Relaxed structures: MgZnSnO4

Hydrostatic pressure was applied to MgZnSnO4. The atoms and the lattice relaxed at each pressure.

MgZnSnO4 (Imma), at 1.5 GPa, relaxed in PBEsol (VASP):
{"group": "Imma", "cell": {"a": 6.031, "b": 6.223, "c": 8.67}, "sites": [["Mg", "4e", 0, 0.25, 0.3622], ["O", "8h", 0, 0.0162, 0.7648], ["O", "8i", 0.2341, 0.25, 0.9998], ["Sn", "4a", 0, 0, 0], ["Zn", "4d", 0.25, 0.25, 0.75]]}

MgZnSnO4 (Imma), at 3 GPa, relaxed in PBEsol (VASP):
{"group": "Imma", "cell": {"a": 6.009, "b": 6.208, "c": 8.638}, "sites": [["Mg", "4e", 0, 0.25, 0.6377], ["O", "8h", 0, 0.016, 0.2357], ["O", "8i", 0.2345, 0.25, 0.0003], ["Sn", "4a", 0, 0, 0], ["Zn", "4c", 0.25, 0.25, 0.25]]}

MgZnSnO4 (Imma), at 6 GPa, relaxed in PBEsol (VASP):
{"group": "Imma", "cell": {"a": 5.969, "b": 6.18, "c": 8.579}, "sites": [["Mg", "4e", 0, 0.25, 0.6375], ["O", "8h", 0, 0.0157, 0.2365], ["O", "8i", 0.2353, 0.25, 0.0005], ["Sn", "4a", 0, 0, 0], ["Zn", "4c", 0.25, 0.25, 0.25]]}
